Ag3SBr (R3)

Ag3SBr was derived from Ag3SI (R3) by replacing I by Br.

How was it computed?
VASP relaxed the cell in r2SCAN, with PBE PAW potentials (S, Br, Ag), a 450 eV cutoff, Gaussian smearing of 0.02 eV. That geometry also served for the hybrid HSE06@PBE (GPAW). A copy was also relaxed with PBEsol (VASP) and the machine-learned potential PET-MAD-S 1.6.

Computing times, on virtual CPUs of a shared Intel Xeon server
Method | k-points | One run
r2SCAN (VASP) | 6×6×6 | not given
r2SCAN (GPAW) | 6×6×6 | 1.8 min on 2 CPUs
PBEsol (VASP) | 6×6×6 | not given
rSCAN (GPAW) | 6×6×6 | 5.1 min on 2 CPUs
HSE06@PBE (GPAW) | 3×3×3 | 54 s on 2 CPUs
PET-MAD-S 1.6 | n/a | under 1 s on 1 CPU
One run is the wall time to compute the 5-atom cell from scratch, at fixed geometry with those k-points, plus any analysis of its bands, orbitals and charges, which differs between methods.

The formation energy's elemental references include the Br2 molecule and the S8 molecule.

What does the calculation predict?
Property | Method and value
Band gap (eV) | r2SCAN gives 0.97, HSE06@PBE gives 1.49, PBEsol gives 0.60
Formation energy (eV/atom) | r2SCAN gives −0.283, PBEsol gives −0.172, PET-MAD-S 1.6 gives −0.290
Volume per atom (Å³) | r2SCAN gives 22.36, PBEsol gives 21.13, PET-MAD-S 1.6 gives 22.77
Bulk modulus (GPa) | PBEsol gives 58, PET-MAD-S 1.6 gives 38
Harmonic-mean electron mass (m_e) | r2SCAN gives 0.221, PBEsol gives 0.207
Shear modulus (GPa) | PBEsol gives 13, PET-MAD-S 1.6 gives 9

In r2SCAN the gap is indirect; the valence edge is mainly Ag d and S p; the conduction edge is mainly Ag s and Ag d.

What is known of its stability?
At 0 K, r2SCAN finds no imaginary vibration at the zone centre, though PET-MAD-S 1.6 finds a vibration that is very soft or unstable.

Where are the atoms?
{"space_group": "R3 (No. 146, hexagonal axes)", "abc_angstrom": [6.765, 6.765, 8.463], "angles": [90, 90, 120], "sites": [["S", "3a", 0, 0, 0.5298], ["Ag", "9b", 0.0638, 0.2833, 0.3134], ["Br", "3a", 0, 0, 0.9941]]}